Computed properties of Y3Co2Ni (P4/mmm)

The starting structure is a calculated one from the Alexandria database (agm002263095).

How was it computed?
r2SCAN: meta-GGA DFT (our DFT code), gave the structure
PBEsol: plane-wave DFT (our DFT code), relaxed for itself
PET-OMat-S: machine-learned potential, relaxed for itself

Computing times, on virtual CPUs of a shared AMD EPYC server
Method | k-points | One run
r2SCAN (our DFT code) | 12×12×4 | 72 s on 2 CPUs
r2SCAN (VASP) | 12×12×4 | not given
PBEsol (our DFT code) | 12×12×4 | 69 s on 1 CPU
r2SCAN+rVV10 (our DFT code) | 12×12×4 | 76 s on 1 CPU
HSE06 (our DFT code) | 11×11×4 | 76 s on 12 CPUs
HSE12s (our DFT code) | 11×11×4 | 61 s on 12 CPUs
PET-OMat-S | n/a | under 1 s on 1 CPU
PBEsol+DMFT (w2dynamics) | 10×10×4 | not given
One run is the wall time to compute the 6-atom cell from scratch, at fixed geometry with those k-points, plus any analysis of its bands, orbitals and charges, which differs between methods. DMFT's k-points and times are for primitive cells, which can have fewer atoms, and one run covers its bands and all the iterations of its loop.

r2SCAN tends to overstate a metal's moments. The density of states is a broadened average over interpolated bands, and can be 20% or more from the value at the Fermi level itself. The spins were started parallel, and another order may lie lower.

Where are the atoms?
data_Y3Co2Ni
_symmetry_space_group_name_H-M 'P4/mmm'
_symmetry_Int_Tables_number 123
_cell_length_a 3.391
_cell_length_b 3.391
_cell_length_c 10.095
_cell_angle_alpha 90
_cell_angle_beta 90
_cell_angle_gamma 90
loop_
_atom_site_label
_atom_site_fract_x
_atom_site_fract_y
_atom_site_fract_z
Co1 0.5 0.5 0.1709
Ni1 0.5 0.5 0.5
Y1 0 0 0
Y2 0 0 0.3332

What does the calculation predict?
Formation energy (eV/atom): r2SCAN gives −0.207, PBEsol gives −0.187, PET-OMat-S gives −0.218
Spin moment per atom (μB): r2SCAN gives 0.19, PBEsol gives 0.14
Volume per atom (Å³): r2SCAN gives 19.35, PBEsol gives 18.11, PET-OMat-S gives 18.94
Bulk modulus (GPa): PBEsol gives 93, PET-OMat-S gives 85
Density of states at E_F (states/eV per atom): r2SCAN gives 0.41, PBEsol gives 0.55
Shear modulus (GPa): PBEsol gives 42, PET-OMat-S gives 38

It has no band gap in r2SCAN. It has none in HSE06 or HSE12s either. OFR2 in the program VASP has no result, as it failed a test of convergence. Dynamical mean-field theory (PBEsol+DMFT in w2dynamics; U = 7.3 eV and J = 0.88 eV on Co d; U = 8.5 eV and J = 0.93 eV on Ni d) describes the paramagnet at 600 K. Such results depend on U and J. The paramagnet is a Fermi liquid. It has a mass enhancement of 1.9 and no large unscreened d moment.

What is known of its stability?
At 0 K, PBEsol finds no imaginary vibration at the zone centre.